Crystal record: HfMoGe4 (C2/m)

HfMoGe4 was derived from NbMoGe4 (C2/m) by replacing Nb by Hf.

Structure relaxed by r2SCAN in our DFT code. Relaxed separately: the hybrid HSE06 (our DFT code), PBEsol (our DFT code) and the machine-learned potential PET-OMat-S.

Computing times, on virtual CPUs of a shared AMD EPYC server
Method | k-points | One run
r2SCAN (our DFT code) | 13×13×7 | 2.7 min on 1 CPU
PBEsol (our DFT code) | 13×13×7 | 93 s on 1 CPU
r2SCAN-L (VASP) | 13×13×7 | not given
r2SCAN+SOC (our DFT code) | 13×13×7 | 1.7 min on 4 CPUs
HSE06 (our DFT code) | 11×11×6 | 64 s on 8 CPUs
HSE03 (our DFT code) | 11×11×6 | 65 s on 8 CPUs
PET-OMat-S | n/a | under 1 s on 1 CPU
One run is the wall time to compute the 6-atom cell from scratch, at fixed geometry with those k-points, plus any analysis of its bands, orbitals and charges, which differs between methods.

HSE06 tends to make a metal's bands too wide and its moments too large, so a GGA is often nearer to measurement. The density of states is a broadened average over interpolated bands, and can be 20% or more from the value at the Fermi level itself.

{"space_group": "C2/m (No. 12)", "abc_angstrom": [9.142, 3.356, 6.901], "angles": [90, 111.63, 90], "sites": [["Ge", "4i", 0.3397, 0, 0.1872], ["Ge", "4i", 0.3362, 0, 0.6587], ["Hf", "2a", 0, 0, 0], ["Mo", "2c", 0, 0, 0.5]]}

Property | Method and value
Formation energy (eV/atom) | r2SCAN gives −0.180, HSE06 gives −0.228, PBEsol gives −0.319, PET-OMat-S gives −0.221
Volume per atom (Å³) | r2SCAN gives 16.40, HSE06 gives 16.30, PBEsol gives 16.11, PET-OMat-S gives 16.69
Bulk modulus (GPa) | PBEsol gives 145, PET-OMat-S gives 124
Density of states at E_F (states/eV per atom) | r2SCAN gives 0.29, HSE06 gives 0.25, PBEsol gives 0.30
Shear modulus (GPa) | PBEsol gives 110, PET-OMat-S gives 89
Debye temperature from elasticity (K) | PBEsol gives 438, PET-OMat-S gives 397
Highest phonon at Γ (cm⁻¹) | r2SCAN gives 225, PBEsol gives 229, PET-OMat-S gives 212

It has no band gap in r2SCAN, and the states at the Fermi level are mainly Hf d and Mo d. It has none in HSE06 or HSE03 either.

At 0 K, r2SCAN finds no imaginary vibration at the zone centre.